Monoclinic Ba3Sr3Bi2SbCl3 from first principles

Ba3Sr3Bi2SbCl3 was modelled from BaSrSbI (R3m) by replacing I by Cl, then replacing 66.7% of the Sb by Bi in an ordered pattern.

r2SCAN: meta-GGA DFT, gave the structure
HSE06: hybrid DFT, relaxed for itself
PBEsol: plane-wave DFT, relaxed for itself
PET-MAD-S 1.6: machine-learned potential, relaxed for itself

Computing times, on virtual CPUs of a shared AMD EPYC server
Method | k-points | One run
r2SCAN | 4×4×4 | 3.5 min on 1 CPU
PBEsol | 4×4×4 | 2.3 min on 1 CPU
HSE06 | 2×2×2 | 1.8 min on 1 CPU
HISS | 2×2×2 | 2.2 min on 1 CPU
PET-MAD-S 1.6 | n/a | under 1 s on 1 CPU
One run is the wall time to compute the 12-atom cell from scratch, at fixed geometry with those k-points, plus any analysis of its bands, orbitals and charges, which differs between methods. Semilocal runs correct the energies, forces and stresses of HSE06 and HISS for a coarse k-mesh, and a single run's time leaves them out.

Spin-orbit coupling is left out of the properties listed below, though the crystal holds Bi and Sb. The HSE06 k-mesh is coarse, which can put its gap about 0.05 eV off.

The crystal is monoclinic (Cm). Its primitive cell in POSCAR format:
Ba3Sr3Bi2SbCl3
1.0
-2.462 1.4215 7.2576
-7.401 -4.2796 -0.002
7.3954 -4.2697 0.004
Sr Bi Sb Cl Ba
3 2 1 3 3
Direct
0.5459 0.6667 0.8391
0.5472 0.9878 0.5155
0.5472 0.3456 0.1944
0.7658 0.0018 0.2552
0.7658 0.3316 0.9201
0.7833 0.6667 0.5971
0.2899 0.3465 0.4284
0.2921 0.6667 0.111
0.2899 0.9869 0.7486
0.0361 0.0017 0.0132
0.0361 0.3317 0.6782
0.0293 0.6667 0.342

At 0 K, PBEsol finds no imaginary vibration at the zone centre.

Property | r2SCAN | HSE06 | PBEsol | PET-MAD-S 1.6
Band gap (eV) | 1.21 | 1.55 | 0.76 | n/a
Formation energy (eV/atom) | −1.786 | −1.675 | −1.542 | −1.802
Volume per atom (Å³) | 38.26 | 38.83 | 36.29 | 38.48
Bulk modulus (GPa) | 20 | 16 | 21 | 22
Harmonic-mean hole mass (m_e) | 0.57 | 0.55 | 0.42 | n/a
Shear modulus (GPa) | 9 | 7 | 10 | 12
Debye temperature from elasticity (K) | 136 | 117 | 140 | 155

In r2SCAN the gap is indirect; the conduction edge is mainly Ba d and Sr d.